Mg2Cd2HgTe5 (R3m)

Mg2Cd2HgTe5 was modelled from Mg2Cd2HgS5 (R3m; itself made from CdS by substitution) by replacing S by Te.

How was it computed?
VASP relaxed the cell in PBEsol, with PBE PAW potentials (Mg, Cd, Te, Hg), a 450 eV cutoff, Gaussian smearing of 0.02 eV. A copy was also relaxed with the machine-learned potential PET-MAD-S 1.6.

Computing times, on virtual CPUs of a shared server
Method | k-points | One run
PBEsol (VASP) | 6×6×6 | 2.2 min on 2 CPUs
PET-MAD-S 1.6 | n/a | under 1 s on 1 CPU
One run is the wall time to compute the 10-atom cell from scratch, at fixed geometry with those k-points, plus any analysis of its bands, orbitals and charges, which differs between methods.

Spin-orbit coupling is left out of the properties listed below, though the crystal holds Hg and Te.

Where are the atoms?
The crystal is trigonal (R3m). Its primitive cell in POSCAR format:
Mg2Cd2HgTe5
1.0
0 3.9729 2.2938
0 -3.9729 2.2938
18.6398 1.3243 -2.2938
Mg Te Cd Hg
2 5 2 1
Direct
0.8001 0.6002 0.4002
0.1994 0.3988 0.5982
0.0502 0.1003 0.1505
0.4511 0.9022 0.3533
0.8501 0.7002 0.5502
0.2493 0.4986 0.7479
0.6498 0.2996 0.9495
0.9999 0.9998 0.9997
0.5995 0.1991 0.7986
0.4006 0.8012 0.2018

What is known of its stability?
At 0 K, PET-MAD-S 1.6 finds no imaginary vibration in a supercell of 40 atoms.

What does the calculation predict?
Property | PBEsol | PET-MAD-S 1.6
Band gap (eV) | 0.48 | n/a
Formation energy (eV/atom) | −0.505 | −0.709
Volume per atom (Å³) | 33.97 | 34.67
Bulk modulus (GPa) | n/a | 37
Harmonic-mean electron mass (m_e) | 0.057 | n/a

In PBEsol the gap is direct; the valence edge is mainly Te p. Local-orbital PBE+D3(BJ) in the program CP2K has no result, as it failed a test of convergence.